Relaxed structures: K2ZnO2

One point defect at a time was put into K2ZnO2: Kr interstitial; Li interstitial. The perfect cell has 30 atoms. Its lattice was held, and the atoms relaxed.

K2ZnO2 (Ibam), relaxed in r2SCAN (our DFT code):
{"group": "Ibam", "cell": {"a": 5.952, "b": 10.437, "c": 5.373}, "sites": [["K", "8j", 0.137, 0.1525, 0], ["O", "8j", 0.1854, 0.4043, 0], ["Zn", "4b", 0, 0.5, 0.25]]}

K2ZnO2 (Ibam), relaxed in PBEsol (our DFT code):
{"group": "Ibam", "cell": {"a": 5.949, "b": 10.352, "c": 5.374}, "sites": [["K", "8j", 0.137, 0.1522, 0], ["O", "8j", 0.1869, 0.4041, 0], ["Zn", "4b", 0, 0.5, 0.25]]}

K2ZnO2 (Ibam), relaxed in r2SCAN+D4 (our DFT code):
{"group": "Ibam", "cell": {"a": 5.933, "b": 10.403, "c": 5.356}, "sites": [["K", "8j", 0.1364, 0.1525, 0], ["O", "8j", 0.1861, 0.404, 0], ["Zn", "4b", 0, 0.5, 0.25]]}

K2ZnO2 (Ibam), relaxed in AM05 (SIESTA):
{"group": "Ibam", "cell": {"a": 6.032, "b": 10.348, "c": 5.424}, "sites": [["K", "8j", 0.137, 0.1521, 0], ["O", "8j", 0.1864, 0.4048, 0], ["Zn", "4b", 0, 0.5, 0.25]]}

A neutral Kr interstitial in K2ZnO2 (Ibam), 30-atom cell, relaxed in r2SCAN (our DFT code):
31
Lattice="-2.9762 5.2187 -2.6863 -2.9762 -5.2187 -2.6863 -5.9523 0 10.7452" pbc="T T T"
Zn -5.931 -0.181 -4.029
K -3.691 -1.712 -2.778
O -4.772 0.886 -2.788
Zn -5.796 -0.1 -1.405
K -4.856 -3.549 -0.263
O -6.78 1.161 -0.275
K -3.767 1.558 -0.089
O -4.066 4.142 0.043
O -4.901 -1.014 0.069
O -1.181 0.871 0.11
K -2.245 -1.676 0.222
K -7.452 -1.894 0.463
Zn -6 0.444 1.319
K -4.312 -1.683 2.51
O -7.243 -0.355 2.595
O -4.665 0.949 2.663
K -8.419 1.836 3.085
Kr -6.898 -3.107 3.167
Zn -6.043 0.284 4.044
K -2.954 -0.097 4.342
O -10.83 -1.081 5.343
O -5.099 -0.917 5.336
K -8.138 -1.422 5.402
O -7.144 1.171 5.443
K -6.817 3.807 5.399
K -9.917 1.58 5.524
O -8.102 -4.125 5.577
Zn -5.997 0.135 6.751
O -7.112 -1.036 8.015
K -8.096 1.588 8.027
Zn -6.111 -0.095 9.452

A neutral Kr interstitial in K2ZnO2 (Ibam), 30-atom cell, relaxed in PBEsol (our DFT code):
31
Lattice="-2.9743 5.176 -2.6868 -2.9743 -5.176 -2.6868 -5.9485 0 10.7471" pbc="T T T"
Zn -5.905 -0.176 -4.032
K -3.675 -1.674 -2.753
O -4.76 0.899 -2.781
Zn -5.797 -0.093 -1.406
K -4.839 -3.527 -0.27
O -6.811 1.143 -0.272
K -3.751 1.544 -0.087
O -4.055 4.11 0.03
O -4.892 -1.002 0.068
O -1.176 0.877 0.114
K -2.248 -1.642 0.267
K -7.428 -1.869 0.475
Zn -5.995 0.462 1.317
K -4.395 -1.683 2.508
O -7.219 -0.372 2.596
O -4.657 0.946 2.662
K -8.415 1.8 3.064
Kr -6.925 -3.116 3.164
Zn -6.041 0.284 4.049
K -2.964 -0.125 4.314
O -10.796 -1.06 5.338
O -5.1 -0.925 5.332
K -8.127 -1.421 5.409
O -7.15 1.163 5.443
K -6.811 3.777 5.402
K -9.901 1.576 5.528
O -8.084 -4.095 5.567
Zn -5.997 0.122 6.749
O -7.117 -1.023 8.02
K -8.083 1.587 8.019
Zn -6.106 -0.087 9.456

A neutral Kr interstitial in K2ZnO2 (Ibam), 30-atom cell, relaxed in r2SCAN+D4 (our DFT code):
31
Lattice="-2.9666 5.2016 -2.6782 -2.9666 -5.2016 -2.6782 -5.9332 0 10.7128" pbc="T T T"
Zn -5.918 -0.184 -4.017
K -3.678 -1.715 -2.777
O -4.753 0.878 -2.782
Zn -5.781 -0.107 -1.404
K -4.854 -3.538 -0.266
O -6.759 1.16 -0.28
K -3.758 1.55 -0.094
O -4.065 4.122 0.041
O -4.887 -1.014 0.072
O -1.186 0.865 0.107
K -2.243 -1.678 0.211
K -7.44 -1.887 0.469
Zn -5.984 0.444 1.314
K -4.279 -1.673 2.5
O -7.228 -0.349 2.59
O -4.646 0.949 2.653
K -8.393 1.839 3.086
Kr -6.862 -3.09 3.163
Zn -6.021 0.286 4.032
K -2.941 -0.092 4.332
O -10.792 -1.083 5.327
O -5.075 -0.912 5.322
K -8.112 -1.413 5.385
O -7.12 1.175 5.429
K -6.79 3.797 5.384
K -9.882 1.571 5.51
O -8.073 -4.104 5.567
Zn -5.972 0.141 6.732
O -7.09 -1.037 7.987
K -8.073 1.579 8.006
Zn -6.092 -0.099 9.423

A neutral Li interstitial in K2ZnO2 (Ibam), 30-atom cell, relaxed in r2SCAN (our DFT code):
{"group": "C2", "cell": {"a": 8.018, "b": 10.437, "c": 12.284, "beta": 103.09}, "sites": [["K", "4c", 0.0023, 0.0846, 0.3441], ["K", "4c", 0.0116, 0.2738, 0.1278], ["K", "4c", 0.1447, 0.5698, 0.7219], ["K", "4c", 0.1664, 0.7744, 0.2081], ["K", "4c", 0.1821, 0.5756, 0.9755], ["K", "4c", 0.2165, 0.7275, 0.4597], ["Li", "2b", 0, 0.9094, 0.5], ["O", "4c", 0.0271, 0.3308, 0.6425], ["O", "4c", 0.0402, 0.0177, 0.141], ["O", "4c", 0.1032, 0.8192, 0.6859], ["O", "4c", 0.1422, 0.5168, 0.1951], ["O", "4c", 0.2097, 0.8242, 0.9791], ["O", "4c", 0.2175, 0.9846, 0.51], ["Zn", "2a", 0, 0.9186, 0], ["Zn", "2b", 0, 0.4329, 0.5], ["Zn", "4c", 0.1598, 0.9139, 0.8313], ["Zn", "4c", 0.1886, 0.415, 0.341]]}

A neutral Li interstitial in K2ZnO2 (Ibam), 30-atom cell, relaxed in PBEsol (our DFT code):
{"group": "C2", "cell": {"a": 8.016, "b": 10.352, "c": 12.284, "beta": 103.13}, "sites": [["K", "4c", 0.0096, 0.0848, 0.3433], ["K", "4c", 0.0134, 0.2748, 0.1267], ["K", "4c", 0.1381, 0.5718, 0.7202], ["K", "4c", 0.1704, 0.7753, 0.2065], ["K", "4c", 0.1839, 0.5749, 0.9772], ["K", "4c", 0.213, 0.7274, 0.4558], ["Li", "2b", 0, 0.9101, 0.5], ["O", "4c", 0.0278, 0.3295, 0.6446], ["O", "4c", 0.0451, 0.0172, 0.1425], ["O", "4c", 0.0938, 0.8231, 0.6772], ["O", "4c", 0.146, 0.5177, 0.1977], ["O", "4c", 0.2099, 0.8236, 0.9764], ["O", "4c", 0.2341, 0.9847, 0.5059], ["Zn", "2a", 0, 0.9181, 0], ["Zn", "2b", 0, 0.424, 0.5], ["Zn", "4c", 0.1558, 0.9134, 0.8286], ["Zn", "4c", 0.1905, 0.414, 0.3417]]}

A neutral Li interstitial in K2ZnO2 (Ibam), 30-atom cell, relaxed in r2SCAN+D4 (our DFT code):
{"group": "C2", "cell": {"a": 7.993, "b": 10.403, "c": 12.246, "beta": 103.1}, "sites": [["K", "4c", 0.0021, 0.0848, 0.3443], ["K", "4c", 0.0109, 0.2734, 0.1276], ["K", "4c", 0.1457, 0.5701, 0.7218], ["K", "4c", 0.1665, 0.7742, 0.2081], ["K", "4c", 0.181, 0.5752, 0.9748], ["K", "4c", 0.2164, 0.7276, 0.4595], ["Li", "2b", 0, 0.9089, 0.5], ["O", "4c", 0.028, 0.3307, 0.6427], ["O", "4c", 0.0405, 0.0179, 0.1413], ["O", "4c", 0.1031, 0.8192, 0.6855], ["O", "4c", 0.1412, 0.5171, 0.1947], ["O", "4c", 0.2101, 0.8237, 0.9792], ["O", "4c", 0.2179, 0.985, 0.5097], ["Zn", "2a", 0, 0.9185, 0], ["Zn", "2b", 0, 0.4338, 0.5], ["Zn", "4c", 0.16, 0.9137, 0.8312], ["Zn", "4c", 0.188, 0.4151, 0.341]]}

A neutral Li interstitial in K2ZnO2 (Ibam), 30-atom cell, relaxed in AM05 (SIESTA):
{"group": "C2", "cell": {"a": 8.112, "b": 10.348, "c": 12.412, "beta": 102.89}, "sites": [["K", "4c", 0.0107, 0.0836, 0.343], ["K", "4c", 0.0146, 0.2758, 0.1269], ["K", "4c", 0.1363, 0.572, 0.7188], ["K", "4c", 0.1703, 0.7766, 0.2053], ["K", "4c", 0.184, 0.5756, 0.9763], ["K", "4c", 0.2144, 0.726, 0.4539], ["Li", "2b", 0, 0.9085, 0.5], ["O", "4c", 0.0271, 0.3293, 0.6446], ["O", "4c", 0.045, 0.0176, 0.1423], ["O", "4c", 0.0943, 0.8235, 0.6784], ["O", "4c", 0.1468, 0.5177, 0.1987], ["O", "4c", 0.2096, 0.8252, 0.9765], ["O", "4c", 0.2355, 0.983, 0.5058], ["Zn", "2a", 0, 0.9193, 0], ["Zn", "2b", 0, 0.4227, 0.5], ["Zn", "4c", 0.1559, 0.9146, 0.8289], ["Zn", "4c", 0.191, 0.4128, 0.3421]]}
